NaLaSe2 (P-3m1)

The starting structure is a calculated one from the Alexandria database (agm003615843).

How was it computed?
VASP relaxed the cell in r2SCAN, with PBE PAW potentials (Na_pv, Se, La), a 520 eV cutoff, Gaussian smearing of 0.02 eV. That geometry also served for G0W0@HSE06 (VASP).

Computing times, on virtual CPUs of a shared Intel Xeon server
Method | k-points | One run
r2SCAN (VASP) | 8×8×4 | 99 s on 1 CPU
mBJ (VASP) | 8×8×4 | 3.5 min on 1 CPU
LMBJ (VASP) | 8×8×4 | 4.6 min on 1 CPU
B3LYP (VASP) | 4×4×2 | 2.2 min on 1 CPU
HSE06 (VASP) | 4×4×2 | 2.4 min on 1 CPU
G0W0@HSE06 (VASP) | 4×4×2 | 4.9 min on 16 CPUs
evGW@r2SCAN (VASP) | 4×4×2 | 5.5 min on 12 CPUs
G0W0+BSE (VASP) | 8×8×4 | 16 min on 16 CPUs
One run is the wall time to compute the 4-atom cell from scratch, at fixed geometry with those k-points, plus any analysis of its bands, orbitals and charges, which differs between methods. The time of a method with +BSE in its name includes its semilocal bands and screening, but not the run whose gap it borrows.

The G0W0@HSE06 gap is rough, as its basis and k-mesh aren't fully converged. For the thermal conductivity, force constants were fitted to randomly displaced supercells, with k-meshes of their own, for the phonons' Boltzmann equation with three-phonon, four-phonon and isotope scattering. The crystal is perfect, ordered and at its 0 K volume, and conduction and scattering by electrons are left out. With r2SCAN or PBEsol, half of about 90 measured crystals came within a fifth and nine in ten within a factor of 2, not counting the softest and most anharmonic, for which no value is given. Heat that tunnels between modes is added, by Wigner's formula. Where no program gave Born charges under r2SCAN, PBEsol's were used, which in eleven tests changed a value by up to 4%. Where vibrations are sensitive to thermal motion, as here, PBEsol has typically come out a sixth too low. A learned potential lacks long-range dipole forces, and is typically 10 to 25% from DFT.

Where are the atoms?
The crystal is trigonal (P-3m1). Its primitive cell in extended XYZ format, in Å:
4
Lattice="4.2932 0 0 -2.1466 3.718 0 0 0 7.3366" pbc="T T T"
Na 0 0 0
Se 0 2.479 1.94
Se 2.147 1.239 5.397
La 0 0 3.668

What does the calculation predict?
Property | r2SCAN | G0W0@HSE06
Band gap (eV) | 2.53 | 3.43
Formation energy (eV/atom) | −1.969 | n/a
Volume per atom (Å³) | 29.28 | n/a
Mean lattice thermal conductivity at 300 K (W/(m K)) | 1.99 | n/a

In r2SCAN the gap is indirect; the valence edge is mainly Se p; the conduction edge is mainly La d. evGW@r2SCAN tends to overestimate gaps. The self-consistent evGW@r2SCAN in the program VASP gives a band gap of 3.79 eV. The machine-learned potential PET-OMAD-S disagrees on the mean lattice thermal conductivity at 300 K, giving 1.22 W/(m K). LDA in the program GPAW has no result, as it didn't converge within the allowed steps.

What has been measured?
A sample of this composition has been made, with a cell that fits R-3m (Butts et al., 2009).

What is known of its stability?
At 0 K, PBEsol in the program VASP finds no imaginary vibration at the zone centre.